MoCrAs3P (Cm)

This crystal was built from MoCrAs4 (Cm) by replacing 25% of the As by P in an ordered pattern.

Method
We optimised the atoms and lattice with plane-wave r2SCAN in our DFT code, keeping the symmetry. For comparison we relaxed it with the hybrid HSE06 (our DFT code), PBEsol (our DFT code) and the machine-learned potential PET-OMat-S.

Computing times, on virtual CPUs of a shared AMD EPYC server
Method | k-points | One run
r2SCAN (our DFT code) | 12×12×6 | 2.5 min on 1 CPU
PBEsol (our DFT code) | 12×12×6 | 95 s on 1 CPU
rMS-RPBEl (VASP) | 12×12×6 | not given
r2SCAN+rVV10 (our DFT code) | 12×12×6 | 1.7 min on 1 CPU
HSE06 (our DFT code) | 10×10×5 | 83 s on 6 CPUs
HSEsol (our DFT code) | 10×10×5 | 90 s on 6 CPUs
PET-OMat-S | n/a | under 1 s on 1 CPU
One run is the wall time to compute the 6-atom cell from scratch, at fixed geometry with those k-points, plus any analysis of its bands, orbitals and charges, which differs between methods.

The properties listed below are for a state with no moment on Cr. The formation energy's elemental references include orthorhombic P. HSE06 tends to make a metal's bands too wide and its moments too large, so a GGA is often nearer to measurement. The density of states is a broadened average over interpolated bands, and can be 20% or more from the value at the Fermi level itself.

Structure
The crystal is monoclinic (Cm). Its primitive cell in POSCAR format:
MoCrAs3P
1.0
4.4046 -1.6153 -0.0392
4.4046 1.6153 -0.0392
-3.7105 0 6.5247
Cr P As Mo
1 1 3 1
Direct
0.3077 0.3077 0.4076
0.299 0.299 0.719
0.558 0.558 0.3118
0.7498 0.7498 0.0999
0.0107 0.0107 0.6614
0.99 0.99 0.9908

Stability
At 0 K, PET-OMat-S finds no imaginary vibration in a supercell of 48 atoms.

Properties
Property | r2SCAN | HSE06 | PBEsol | PET-OMat-S
Formation energy (eV/atom) | −0.216 | −0.144 | −0.332 | −0.250
Volume per atom (Å³) | 15.40 | 14.97 | 15.03 | 15.57
Bulk modulus (GPa) | n/a | n/a | n/a | 125
Density of states within 0.4 eV of E_F (states/eV per atom) | 0.37 | 0.15 | 0.42 | n/a

It has no band gap in r2SCAN, and the states at the Fermi level are mainly Cr d and Mo d. It has none in HSE06 or HSEsol either.